Relaxed structures: HfPd2In

A uniaxial stress strained HfPd2In along [100]. Positive strain is tensile. Indices refer to the conventional cell of the ordered crystal (P4/mmm). The atoms and the rest of the lattice relaxed, so that the only stress is the imposed one.

HfPd2In (P4/mmm), relaxed in LDA (VASP):
{"group": "P4/mmm", "cell": {"a": 3.32, "c": 6.26}, "sites": [["Hf", "1a", 0, 0, 0], ["In", "1b", 0, 0, 0.5], ["Pd", "2h", 0.5, 0.5, 0.2292]]}

HfPd2In (P4/mmm), relaxed in r2SCAN+SOC (our DFT code):
{"group": "P4/mmm", "cell": {"a": 3.363, "c": 6.392}, "sites": [["Hf", "1a", 0, 0, 0], ["In", "1b", 0, 0, 0.5], ["Pd", "2h", 0.5, 0.5, 0.2285]]}

HfPd2In (P4/mmm), relaxed in MS-PBEl (VASP):
{"group": "P4/mmm", "cell": {"a": 3.351, "c": 6.393}, "sites": [["Hf", "1a", 0, 0, 0], ["In", "1b", 0, 0, 0.5], ["Pd", "2h", 0.5, 0.5, 0.228]]}

HfPd2In (P4/mmm), relaxed in HSEsol (our DFT code):
{"group": "P4/mmm", "cell": {"a": 3.34, "c": 6.323}, "sites": [["Hf", "1a", 0, 0, 0], ["In", "1b", 0, 0, 0.5], ["Pd", "2h", 0.5, 0.5, 0.2296]]}

HfPd2In (P4/mmm), relaxed in HSE06 (our DFT code):
{"group": "P4/mmm", "cell": {"a": 3.369, "c": 6.408}, "sites": [["Hf", "1a", 0, 0, 0], ["In", "1b", 0, 0, 0.5], ["Pd", "2h", 0.5, 0.5, 0.2278]]}

HfPd2In (P4/mmm), -1.5% uniaxial strain along [100], relaxed in r2SCAN (our DFT code):
{"group": "Pmmm", "cell": {"a": 3.316, "b": 3.393, "c": 6.418}, "sites": [["Hf", "1a", 0, 0, 0], ["In", "1c", 0, 0, 0.5], ["Pd", "2t", 0.5, 0.5, 0.2284]]}

HfPd2In (P4/mmm), -1.5% uniaxial strain along [100], relaxed in PBEsol (our DFT code):
{"group": "Pmmm", "cell": {"a": 3.297, "b": 3.377, "c": 6.353}, "sites": [["Hf", "1a", 0, 0, 0], ["In", "1c", 0, 0, 0.5], ["Pd", "2t", 0.5, 0.5, 0.2295]]}

HfPd2In (P4/mmm), -1.5% uniaxial strain along [100], relaxed in LDA (VASP):
{"group": "Pmmm", "cell": {"a": 3.27, "b": 3.353, "c": 6.281}, "sites": [["Hf", "1a", 0, 0, 0], ["In", "1c", 0, 0, 0.5], ["Pd", "2t", 0.5, 0.5, 0.2291]]}

HfPd2In (P4/mmm), -1.5% uniaxial strain along [100], relaxed in r2SCAN+SOC (our DFT code):
{"group": "Pmmm", "cell": {"a": 3.313, "b": 3.391, "c": 6.418}, "sites": [["Hf", "1a", 0, 0, 0], ["In", "1c", 0, 0, 0.5], ["Pd", "2t", 0.5, 0.5, 0.2284]]}

HfPd2In (P4/mmm), -1.5% uniaxial strain along [100], relaxed in MS-PBEl (VASP):
{"group": "Pmmm", "cell": {"a": 3.301, "b": 3.383, "c": 6.415}, "sites": [["Hf", "1a", 0, 0, 0], ["In", "1c", 0, 0, 0.5], ["Pd", "2t", 0.5, 0.5, 0.2279]]}

HfPd2In (P4/mmm), -1.5% uniaxial strain along [100], relaxed in HSEsol (our DFT code):
{"group": "Pmmm", "cell": {"a": 3.289, "b": 3.375, "c": 6.335}, "sites": [["Hf", "1a", 0, 0, 0], ["In", "1c", 0, 0, 0.5], ["Pd", "2t", 0.5, 0.5, 0.2297]]}

HfPd2In (P4/mmm), -0.75% uniaxial strain along [100], relaxed in r2SCAN (our DFT code):
{"group": "Pmmm", "cell": {"a": 3.341, "b": 3.379, "c": 6.403}, "sites": [["Hf", "1a", 0, 0, 0], ["In", "1c", 0, 0, 0.5], ["Pd", "2t", 0.5, 0.5, 0.2285]]}

HfPd2In (P4/mmm), -0.75% uniaxial strain along [100], relaxed in PBEsol (our DFT code):
{"group": "Pmmm", "cell": {"a": 3.322, "b": 3.362, "c": 6.341}, "sites": [["Hf", "1a", 0, 0, 0], ["In", "1c", 0, 0, 0.5], ["Pd", "2t", 0.5, 0.5, 0.2296]]}

HfPd2In (P4/mmm), -0.75% uniaxial strain along [100], relaxed in LDA (VASP):
{"group": "Pmmm", "cell": {"a": 3.295, "b": 3.335, "c": 6.273}, "sites": [["Hf", "1a", 0, 0, 0], ["In", "1c", 0, 0, 0.5], ["Pd", "2t", 0.5, 0.5, 0.2291]]}

HfPd2In (P4/mmm), -0.75% uniaxial strain along [100], relaxed in r2SCAN+SOC (our DFT code):
{"group": "Pmmm", "cell": {"a": 3.338, "b": 3.377, "c": 6.405}, "sites": [["Hf", "1a", 0, 0, 0], ["In", "1c", 0, 0, 0.5], ["Pd", "2t", 0.5, 0.5, 0.2284]]}

HfPd2In (P4/mmm), -0.75% uniaxial strain along [100], relaxed in MS-PBEl (VASP):
{"group": "Pmmm", "cell": {"a": 3.326, "b": 3.367, "c": 6.404}, "sites": [["Hf", "1a", 0, 0, 0], ["In", "1c", 0, 0, 0.5], ["Pd", "2t", 0.5, 0.5, 0.2279]]}

HfPd2In (P4/mmm), -0.75% uniaxial strain along [100], relaxed in HSEsol (our DFT code):
{"group": "Pmmm", "cell": {"a": 3.315, "b": 3.357, "c": 6.33}, "sites": [["Hf", "1a", 0, 0, 0], ["In", "1c", 0, 0, 0.5], ["Pd", "2t", 0.5, 0.5, 0.2296]]}

HfPd2In (P4/mmm), +0.75% uniaxial strain along [100], relaxed in r2SCAN (our DFT code):
{"group": "Pmmm", "cell": {"a": 3.352, "b": 3.391, "c": 6.378}, "sites": [["Hf", "1a", 0, 0, 0], ["In", "1c", 0, 0, 0.5], ["Pd", "2t", 0.5, 0.5, 0.2286]]}

HfPd2In (P4/mmm), +0.75% uniaxial strain along [100], relaxed in PBEsol (our DFT code):
{"group": "Pmmm", "cell": {"a": 3.333, "b": 3.373, "c": 6.315}, "sites": [["Hf", "1a", 0, 0, 0], ["In", "1c", 0, 0, 0.5], ["Pd", "2t", 0.5, 0.5, 0.2296]]}

HfPd2In (P4/mmm), +0.75% uniaxial strain along [100], relaxed in LDA (VASP):
{"group": "Pmmm", "cell": {"a": 3.305, "b": 3.344, "c": 6.248}, "sites": [["Hf", "1a", 0, 0, 0], ["In", "1c", 0, 0, 0.5], ["Pd", "2t", 0.5, 0.5, 0.2292]]}

HfPd2In (P4/mmm), +0.75% uniaxial strain along [100], relaxed in r2SCAN+SOC (our DFT code):
{"group": "Pmmm", "cell": {"a": 3.349, "b": 3.388, "c": 6.379}, "sites": [["Hf", "1a", 0, 0, 0], ["In", "1c", 0, 0, 0.5], ["Pd", "2t", 0.5, 0.5, 0.2285]]}

HfPd2In (P4/mmm), +0.75% uniaxial strain along [100], relaxed in MS-PBEl (VASP):
{"group": "Pmmm", "cell": {"a": 3.335, "b": 3.376, "c": 6.383}, "sites": [["Hf", "1a", 0, 0, 0], ["In", "1c", 0, 0, 0.5], ["Pd", "2t", 0.5, 0.5, 0.228]]}

HfPd2In (P4/mmm), +0.75% uniaxial strain along [100], relaxed in HSEsol (our DFT code):
{"group": "Pmmm", "cell": {"a": 3.324, "b": 3.365, "c": 6.312}, "sites": [["Hf", "1a", 0, 0, 0], ["In", "1c", 0, 0, 0.5], ["Pd", "2t", 0.5, 0.5, 0.2297]]}

HfPd2In (P4/mmm), +1.5% uniaxial strain along [100], relaxed in r2SCAN (our DFT code):
{"group": "Pmmm", "cell": {"a": 3.339, "b": 3.417, "c": 6.365}, "sites": [["Hf", "1a", 0, 0, 0], ["In", "1c", 0, 0, 0.5], ["Pd", "2t", 0.5, 0.5, 0.2285]]}

HfPd2In (P4/mmm), +1.5% uniaxial strain along [100], relaxed in PBEsol (our DFT code):
{"group": "Pmmm", "cell": {"a": 3.318, "b": 3.398, "c": 6.304}, "sites": [["Hf", "1a", 0, 0, 0], ["In", "1c", 0, 0, 0.5], ["Pd", "2t", 0.5, 0.5, 0.2296]]}

HfPd2In (P4/mmm), +1.5% uniaxial strain along [100], relaxed in LDA (VASP):
{"group": "Pmmm", "cell": {"a": 3.289, "b": 3.369, "c": 6.237}, "sites": [["Hf", "1a", 0, 0, 0], ["In", "1c", 0, 0, 0.5], ["Pd", "2t", 0.5, 0.5, 0.2293]]}

HfPd2In (P4/mmm), +1.5% uniaxial strain along [100], relaxed in r2SCAN+SOC (our DFT code):
{"group": "Pmmm", "cell": {"a": 3.335, "b": 3.414, "c": 6.366}, "sites": [["Hf", "1a", 0, 0, 0], ["In", "1c", 0, 0, 0.5], ["Pd", "2t", 0.5, 0.5, 0.2285]]}

HfPd2In (P4/mmm), +1.5% uniaxial strain along [100], relaxed in MS-PBEl (VASP):
{"group": "Pmmm", "cell": {"a": 3.319, "b": 3.401, "c": 6.373}, "sites": [["Hf", "1a", 0, 0, 0], ["In", "1c", 0, 0, 0.5], ["Pd", "2t", 0.5, 0.5, 0.2279]]}

HfPd2In (P4/mmm), +1.5% uniaxial strain along [100], relaxed in HSEsol (our DFT code):
{"group": "Pmmm", "cell": {"a": 3.311, "b": 3.39, "c": 6.298}, "sites": [["Hf", "1a", 0, 0, 0], ["In", "1c", 0, 0, 0.5], ["Pd", "2t", 0.5, 0.5, 0.2298]]}

HfPd2In (P4/mmm), +1.5% uniaxial strain along [100], relaxed in HSE06 (our DFT code):
{"group": "Pmmm", "cell": {"a": 3.341, "b": 3.421, "c": 6.379}, "sites": [["Hf", "1a", 0, 0, 0], ["In", "1c", 0, 0, 0.5], ["Pd", "2t", 0.5, 0.5, 0.2281]]}

HfPd2In (P4/mmm), +1.5% uniaxial strain along [100], other dimensions held, relaxed in r2SCAN (our DFT code):
{"group": "Pmmm", "cell": {"a": 3.366, "b": 3.417, "c": 6.387}, "sites": [["Hf", "1a", 0, 0, 0], ["In", "1c", 0, 0, 0.5], ["Pd", "2t", 0.5, 0.5, 0.2275]]}

HfPd2In (P4/mmm), +1.5% uniaxial strain along [100], other dimensions held, relaxed in PBEsol (our DFT code):
{"group": "Pmmm", "cell": {"a": 3.348, "b": 3.398, "c": 6.328}, "sites": [["Hf", "1a", 0, 0, 0], ["In", "1c", 0, 0, 0.5], ["Pd", "2t", 0.5, 0.5, 0.2284]]}

HfPd2In (P4/mmm), +1.5% uniaxial strain along [100], other dimensions held, relaxed in LDA (VASP):
{"group": "Pmmm", "cell": {"a": 3.32, "b": 3.369, "c": 6.262}, "sites": [["Hf", "1a", 0, 0, 0], ["In", "1c", 0, 0, 0.5], ["Pd", "2t", 0.5, 0.5, 0.228]]}

HfPd2In (P4/mmm), +1.5% uniaxial strain along [100], other dimensions held, relaxed in r2SCAN+SOC (our DFT code):
{"group": "Pmmm", "cell": {"a": 3.363, "b": 3.414, "c": 6.39}, "sites": [["Hf", "1a", 0, 0, 0], ["In", "1c", 0, 0, 0.5], ["Pd", "2t", 0.5, 0.5, 0.2273]]}

HfPd2In (P4/mmm), +1.5% uniaxial strain along [100], other dimensions held, relaxed in MS-PBEl (VASP):
{"group": "Pmmm", "cell": {"a": 3.351, "b": 3.401, "c": 6.392}, "sites": [["Hf", "1a", 0, 0, 0], ["In", "1c", 0, 0, 0.5], ["Pd", "2t", 0.5, 0.5, 0.2268]]}

HfPd2In (P4/mmm), +1.5% uniaxial strain along [100], other dimensions held, relaxed in HSEsol (our DFT code):
{"group": "Pmmm", "cell": {"a": 3.34, "b": 3.39, "c": 6.325}, "sites": [["Hf", "1a", 0, 0, 0], ["In", "1c", 0, 0, 0.5], ["Pd", "2t", 0.5, 0.5, 0.2285]]}
